Relaxed structures: Ir3Si2

In Ir3Si2, one Ir atom in 18 (11-fold site) was replaced by Mn or Cu. All runs used one cell of 30 atoms, in which the atoms and the lattice relaxed.

Ir3Si2 (P-3m1), relaxed in BEEF-vdW (VASP):
{"group": "P-3m1", "cell": {"a": 4.015, "c": 5.193}, "sites": [["Ir", "1a", 0, 0, 0], ["Ir", "2d", "1/3", "2/3", 0.6728], ["Si", "2d", "1/3", "2/3", 0.2042]]}

Mn substituting for Ir (11-fold site) in Ir3Si2 (P-3m1), 1 in 18, spin-polarized, relaxed in r2SCAN (our DFT code):
{"group": "P31m", "cell": {"a": 6.899, "c": 10.27}, "sites": [["Ir", "1a", 0, 0, 0.3385], ["Ir", "2b", "1/3", "2/3", 0.3363], ["Ir", "2b", "1/3", "2/3", 0.8364], ["Ir", "3c", 0, 0.3294, 0.6665], ["Ir", "3c", 0, 0.3358, 0.1624], ["Ir", "3c", 0, 0.665, 0.5013], ["Ir", "3c", 0, 0.6789, 0.9961], ["Mn", "1a", 0, 0, 0.8316], ["Si", "1a", 0, 0, 0.107], ["Si", "1a", 0, 0, 0.5939], ["Si", "2b", "1/3", "2/3", 0.1014], ["Si", "2b", "1/3", "2/3", 0.6025], ["Si", "3c", 0, 0.3349, 0.3979], ["Si", "3c", 0, 0.343, 0.9012]]}

Mn substituting for Ir (11-fold site) in Ir3Si2 (P-3m1), 1 in 18, spin-polarized, relaxed in PBEsol (our DFT code):
{"group": "P31m", "cell": {"a": 6.894, "c": 10.178}, "sites": [["Ir", "1a", 0, 0, 0.3369], ["Ir", "2b", "1/3", "2/3", 0.3363], ["Ir", "2b", "1/3", "2/3", 0.836], ["Ir", "3c", 0, 0.3316, 0.6656], ["Ir", "3c", 0, 0.3352, 0.1625], ["Ir", "3c", 0, 0.6666, 0.5006], ["Ir", "3c", 0, 0.6747, 0.9966], ["Mn", "1a", 0, 0, 0.8375], ["Si", "1a", 0, 0, 0.1018], ["Si", "1a", 0, 0, 0.6036], ["Si", "2b", "1/3", "2/3", 0.0995], ["Si", "2b", "1/3", "2/3", 0.6], ["Si", "3c", 0, 0.3337, 0.3996], ["Si", "3c", 0, 0.3378, 0.9006]]}

Mn substituting for Ir (11-fold site) in Ir3Si2 (P-3m1), 1 in 18, spin-polarized, relaxed in BEEF-vdW (VASP):
{"group": "P31m", "cell": {"a": 6.959, "c": 10.353}, "sites": [["Ir", "1a", 0, 0, 0.338], ["Ir", "2b", "1/3", "2/3", 0.3362], ["Ir", "2b", "1/3", "2/3", 0.8362], ["Ir", "3c", 0, 0.3304, 0.6662], ["Ir", "3c", 0, 0.3358, 0.1624], ["Ir", "3c", 0, 0.6656, 0.501], ["Ir", "3c", 0, 0.6772, 0.9961], ["Mn", "1a", 0, 0, 0.8348], ["Si", "1a", 0, 0, 0.1054], ["Si", "1a", 0, 0, 0.5993], ["Si", "2b", "1/3", "2/3", 0.1007], ["Si", "2b", "1/3", "2/3", 0.6017], ["Si", "3c", 0, 0.3343, 0.3982], ["Si", "3c", 0, 0.3397, 0.9002]]}

Cu substituting for Ir (11-fold site) in Ir3Si2 (P-3m1), 1 in 18, relaxed in r2SCAN (our DFT code):
{"group": "P31m", "cell": {"a": 6.889, "c": 10.275}, "sites": [["Cu", "1a", 0, 0, 0.8314], ["Ir", "1a", 0, 0, 0.3375], ["Ir", "2b", "1/3", "2/3", 0.3366], ["Ir", "2b", "1/3", "2/3", 0.8374], ["Ir", "3c", 0, 0.3314, 0.6664], ["Ir", "3c", 0, 0.335, 0.162], ["Ir", "3c", 0, 0.6674, 0.502], ["Ir", "3c", 0, 0.6767, 0.9962], ["Si", "1a", 0, 0, 0.1061], ["Si", "1a", 0, 0, 0.5991], ["Si", "2b", "1/3", "2/3", 0.1014], ["Si", "2b", "1/3", "2/3", 0.6026], ["Si", "3c", 0, 0.3348, 0.397], ["Si", "3c", 0, 0.3373, 0.8997]]}

Cu substituting for Ir (11-fold site) in Ir3Si2 (P-3m1), 1 in 18, relaxed in PBEsol (our DFT code):
{"group": "P31m", "cell": {"a": 6.882, "c": 10.23}, "sites": [["Cu", "1a", 0, 0, 0.8312], ["Ir", "1a", 0, 0, 0.3372], ["Ir", "2b", "1/3", "2/3", 0.3367], ["Ir", "2b", "1/3", "2/3", 0.8375], ["Ir", "3c", 0, 0.3318, 0.6663], ["Ir", "3c", 0, 0.3351, 0.1621], ["Ir", "3c", 0, 0.6677, 0.502], ["Ir", "3c", 0, 0.6763, 0.9963], ["Si", "1a", 0, 0, 0.1049], ["Si", "1a", 0, 0, 0.5991], ["Si", "2b", "1/3", "2/3", 0.1005], ["Si", "2b", "1/3", "2/3", 0.6016], ["Si", "3c", 0, 0.3346, 0.398], ["Si", "3c", 0, 0.3363, 0.9004]]}

Cu substituting for Ir (11-fold site) in Ir3Si2 (P-3m1), 1 in 18, relaxed in BEEF-vdW (VASP):
{"group": "P31m", "cell": {"a": 6.95, "c": 10.386}, "sites": [["Cu", "1a", 0, 0, 0.8306], ["Ir", "1a", 0, 0, 0.3375], ["Ir", "2b", "1/3", "2/3", 0.3366], ["Ir", "2b", "1/3", "2/3", 0.8375], ["Ir", "3c", 0, 0.3315, 0.6665], ["Ir", "3c", 0, 0.3351, 0.1621], ["Ir", "3c", 0, 0.6675, 0.502], ["Ir", "3c", 0, 0.6769, 0.9962], ["Si", "1a", 0, 0, 0.1064], ["Si", "1a", 0, 0, 0.5986], ["Si", "2b", "1/3", "2/3", 0.1014], ["Si", "2b", "1/3", "2/3", 0.6027], ["Si", "3c", 0, 0.3347, 0.397], ["Si", "3c", 0, 0.3371, 0.8998]]}
